Relaxed structures: AuZn

In AuZn, every Zn atom was replaced by Li, Mg, Mn or Cd. Each began in the structure of AuZn, and the atoms and the lattice relaxed within its symmetry.

AuLi (Pm-3m), unstable to distortion according to a learned potential, relaxed in rVV10 (our DFT code):
{"group": "Pm-3m", "cell": {"a": 3.15}, "sites": [["Au", "1a", 0, 0, 0], ["Li", "1b", 0.5, 0.5, 0.5]]}

AuLi (Pm-3m), unstable to distortion according to a learned potential, relaxed in r2SCAN (our DFT code):
{"group": "Pm-3m", "cell": {"a": 3.097}, "sites": [["Au", "1a", 0, 0, 0], ["Li", "1b", 0.5, 0.5, 0.5]]}

AuMg (Pm-3m), relaxed in rVV10 (our DFT code):
{"group": "Pm-3m", "cell": {"a": 3.321}, "sites": [["Au", "1a", 0, 0, 0], ["Mg", "1b", 0.5, 0.5, 0.5]]}

AuMg (Pm-3m), relaxed in PBEsol (CP2K):
{"group": "Pm-3m", "cell": {"a": 3.27}, "sites": [["Au", "1a", 0, 0, 0], ["Mg", "1b", 0.5, 0.5, 0.5]]}

AuMn (Pm-3m), spin-polarized, not the ground state, relaxed in PBE (Quantum ESPRESSO):
{"group": "Pm-3m", "cell": {"a": 3.215}, "sites": [["Au", "1a", 0, 0, 0], ["Mn", "1b", 0.5, 0.5, 0.5]]}

AuMn (Pm-3m), spin-polarized, not the ground state, relaxed in rVV10 (our DFT code):
{"group": "Pm-3m", "cell": {"a": 3.23}, "sites": [["Au", "1a", 0, 0, 0], ["Mn", "1b", 0.5, 0.5, 0.5]]}

AuCd (Pm-3m), unstable to distortion according to a learned potential, relaxed in PBE (Quantum ESPRESSO):
{"group": "Pm-3m", "cell": {"a": 3.389}, "sites": [["Au", "1a", 0, 0, 0], ["Cd", "1b", 0.5, 0.5, 0.5]]}

AuCd (Pm-3m), unstable to distortion according to a learned potential, relaxed in rVV10 (our DFT code):
{"group": "Pm-3m", "cell": {"a": 3.411}, "sites": [["Au", "1a", 0, 0, 0], ["Cd", "1b", 0.5, 0.5, 0.5]]}

AuCd (Pm-3m), held on the lattice of AuZn, relaxed in PBE (Quantum ESPRESSO):
{"group": "Pm-3m", "cell": {"a": 3.181}, "sites": [["Au", "1a", 0, 0, 0], ["Cd", "1b", 0.5, 0.5, 0.5]]}

AuCd (Pm-3m), held on the lattice of AuZn, relaxed in rVV10 (our DFT code):
{"group": "Pm-3m", "cell": {"a": 3.212}, "sites": [["Au", "1a", 0, 0, 0], ["Cd", "1b", 0.5, 0.5, 0.5]]}

AuCd (Pm-3m), held on the lattice of AuZn, relaxed in r2SCAN (our DFT code):
{"group": "Pm-3m", "cell": {"a": 3.149}, "sites": [["Au", "1a", 0, 0, 0], ["Cd", "1b", 0.5, 0.5, 0.5]]}
